Relaxed structures: ZnS

The amount of Ir in ZnS was varied, by putting it in place of one Zn atom (site 1 of 8) in cells of 64 and 16 atoms. In each cell the atoms and the lattice relaxed.

Ir substituting for Zn (site 1 of 8) in ZnS (P3m1), 3.12% Ir, spin-polarized, relaxed in r2SCAN (doubtful: the run may have ended in a false, metastable or unconverged electronic or spin state):
{"group": "P3m1", "cell": {"a": 7.616, "c": 24.925}, "sites": [["Ir", "1c", "2/3", "1/3", 0.0056], ["S", "1a", 0, 0, 0.1565], ["S", "1a", 0, 0, 0.5309], ["S", "1a", 0, 0, 0.7813], ["S", "1b", "1/3", "2/3", 0.0311], ["S", "1b", "1/3", "2/3", 0.281], ["S", "1c", "2/3", "1/3", 0.4061], ["S", "1c", "2/3", "1/3", 0.656], ["S", "1c", "2/3", "1/3", 0.9094], ["S", "3d", 0.0001, 0.5, 0.5309], ["S", "3d", 0.1667, 0.3334, 0.406], ["S", "3d", 0.1667, 0.3334, 0.6562], ["S", "3d", 0.1668, 0.3336, 0.9061], ["S", "3d", 0.3316, 0.1658, 0.031], ["S", "3d", 0.3337, 0.1669, 0.2812], ["S", "3d", 0.5001, 0.0002, 0.1557], ["S", "3d", 0.5003, 0.0005, 0.7814], ["Zn", "1a", 0, 0, 0.2503], ["Zn", "1a", 0, 0, 0.6247], ["Zn", "1a", 0, 0, 0.875], ["Zn", "1b", "1/3", "2/3", 0.1246], ["Zn", "1b", "1/3", "2/3", 0.3747], ["Zn", "1c", "2/3", "1/3", 0.4998], ["Zn", "1c", "2/3", "1/3", 0.7497], ["Zn", "3d", 0, 0.5, 0.2496], ["Zn", "3d", 0.0002, 0.5001, 0.6247], ["Zn", "3d", 0.1667, 0.3333, 0.4996], ["Zn", "3d", 0.1668, 0.3335, 0.75], ["Zn", "3d", 0.1671, 0.3342, 0.9991], ["Zn", "3d", 0.3323, 0.1662, 0.1248], ["Zn", "3d", 0.3335, 0.1668, 0.3749], ["Zn", "3d", 0.5017, 0.0035, 0.8754]]}

Ir substituting for Zn (site 1 of 8) in ZnS (P3m1), 3.12% Ir, spin-polarized, relaxed in PBEsol (doubtful: the run may have ended in a false, metastable or unconverged electronic or spin state):
{"group": "P3m1", "cell": {"a": 7.568, "c": 24.772}, "sites": [["Ir", "1c", "2/3", "1/3", 0.0046], ["S", "1a", 0, 0, 0.1564], ["S", "1a", 0, 0, 0.5309], ["S", "1a", 0, 0, 0.7813], ["S", "1b", "1/3", "2/3", 0.0312], ["S", "1b", "1/3", "2/3", 0.281], ["S", "1c", "2/3", "1/3", 0.4061], ["S", "1c", "2/3", "1/3", 0.656], ["S", "1c", "2/3", "1/3", 0.9098], ["S", "3d", 0.0001, 0.5001, 0.5309], ["S", "3d", 0.1667, 0.3334, 0.6562], ["S", "3d", 0.1667, 0.3334, 0.406], ["S", "3d", 0.1668, 0.3335, 0.9062], ["S", "3d", 0.3336, 0.1668, 0.0309], ["S", "3d", 0.3337, 0.1669, 0.2812], ["S", "3d", 0.5001, 0.0002, 0.1557], ["S", "3d", 0.5003, 0.0005, 0.7815], ["Zn", "1a", 0, 0, 0.2502], ["Zn", "1a", 0, 0, 0.6248], ["Zn", "1a", 0, 0, 0.8751], ["Zn", "1b", "1/3", "2/3", 0.1247], ["Zn", "1b", "1/3", "2/3", 0.3747], ["Zn", "1c", "2/3", "1/3", 0.4997], ["Zn", "1c", "2/3", "1/3", 0.7497], ["Zn", "3d", 0.0002, 0.5001, 0.6247], ["Zn", "3d", 0.1667, 0.3333, 0.4996], ["Zn", "3d", 0.1667, 0.3335, 0.7501], ["Zn", "3d", 0.1669, 0.3338, 0.9993], ["Zn", "3d", 0.3326, 0.1663, 0.1247], ["Zn", "3d", 0.3335, 0.1668, 0.3748], ["Zn", "3d", 0.5, 0, 0.2495], ["Zn", "3d", 0.5016, 0.0032, 0.8754]]}

Ir substituting for Zn (site 1 of 8) in ZnS (P3m1), 12.5% Ir, relaxed in r2SCAN:
16
Lattice="3.7506 0 0 -1.8753 -3.2481 0 0 0 -25.2373" pbc="T T T"
S 0 0 -22.878
Zn 1.875 -1.083 -22.036
S 1.875 -1.083 -19.701
Zn 0 0 -18.887
S 0 0 -16.552
Zn 1.875 -1.083 -15.738
S 1.875 -1.083 -13.402
Zn 0 0 -12.592
S 0 0 -10.26
Zn 0 -2.165 -9.451
S 0 -2.165 -7.118
Zn 1.875 -1.083 -6.305
S 1.875 -1.083 -3.967
Zn 0 -2.165 -3.182
S 0 -2.165 -0.84
Ir 0 0 -0.04

Ir substituting for Zn (site 1 of 8) in ZnS (P3m1), 12.5% Ir, relaxed in PBEsol:
16
Lattice="3.7275 0 0 -1.8638 -3.2281 0 0 0 -25.0806" pbc="T T T"
S 0 0 -22.748
Zn 1.864 -1.076 -21.903
S 1.864 -1.076 -19.583
Zn 0 0 -18.773
S 0 0 -16.452
Zn 1.864 -1.076 -15.641
S 1.864 -1.076 -13.321
Zn 0 0 -12.512
S 0 0 -10.196
Zn 0 -2.152 -9.388
S 0 -2.152 -7.072
Zn 1.864 -1.076 -6.26
S 1.864 -1.076 -3.939
Zn 0 -2.152 -3.156
S 0 -2.152 -0.833
Ir 0 0 -0.036
